Computed properties of BaMgCuZn (R3m)

BaMgCuZn was modelled from BaMgAgZn (R3m) by replacing Ag by Cu.

How was it computed?
r2SCAN: meta-GGA DFT (our DFT code), gave the structure
PBEsol: plane-wave DFT (our DFT code), relaxed for itself

Computing times, on virtual CPUs of a shared AMD EPYC server
Method | k-points | One run
r2SCAN (our DFT code) | 9×9×9 | 50 s on 1 CPU
PBEsol (our DFT code) | 9×9×9 | 50 s on 1 CPU
MS2 (GPAW) | 9×9×9 | not given
MN15-L (VASP) | 9×9×9 | not given
HSE06 (our DFT code) | 7×7×7 | 52 s on 4 CPUs
HSE12 (our DFT code) | 7×7×7 | 55 s on 4 CPUs
One run is the wall time to compute the 4-atom cell from scratch, at fixed geometry with those k-points, plus any analysis of its bands, orbitals and charges, which differs between methods.

The plasma energy is the unscreened one, from the bands' slopes on the Fermi surface, which was sampled on a fine grid of its own, and not on the k-mesh. It is not the plasmon's energy, which is shifted by transitions between bands. Among metals that have been measured, Drude fits to optical data mostly come within 10% of such values for simple and noble metals. They are up to about 40% lower for transition metals and their compounds, and lower still for strongly correlated ones. The mean over directions is a root mean square. The resistivity is only the part that phonons cause in a perfect, ordered crystal, by the Boltzmann equation with harmonic phonons and no thermal expansion. In tests, half of 74 compounds measured 1.1 to 2 times r2SCAN's value, or 1.2 to 2.1 times PBEsol's, in part from their defects. A quarter measured more, carbides often several times as much, and a few about a third less than was computed. The mean over directions is the inverse of the mean conductivity, and is near a polycrystal's value.

Where are the atoms?
data_BaMgCuZn
_symmetry_space_group_name_H-M 'R3m'
_symmetry_Int_Tables_number 160
_cell_length_a 4.593
_cell_length_b 4.593
_cell_length_c 17.308
_cell_angle_alpha 90
_cell_angle_beta 90
_cell_angle_gamma 120
loop_
_atom_site_label
_atom_site_fract_x
_atom_site_fract_y
_atom_site_fract_z
Mg1 0 0 0.4952
Zn1 0 0 0.19
Cu1 0 0 0.8165
Ba1 0 0 0.9991

What does the calculation predict?
Property | r2SCAN | PBEsol
Formation energy (eV/atom) | −0.104 | −0.083
Volume per atom (Å³) | 26.35 | 25.18
Resistivity from phonons at 300 K (mean over directions), in μΩ cm | 27.1 | 23.3
Drude plasma energy (mean over directions), in eV | 4.78 | 4.77

It has no band gap in r2SCAN. It has none in HSE06 or HSE12 either. Local-orbital PBEsol in the program CP2K has no result, as it failed a test of convergence.

What is known of its stability?
At 0 K, r2SCAN finds no imaginary vibration in a supercell of 256 atoms.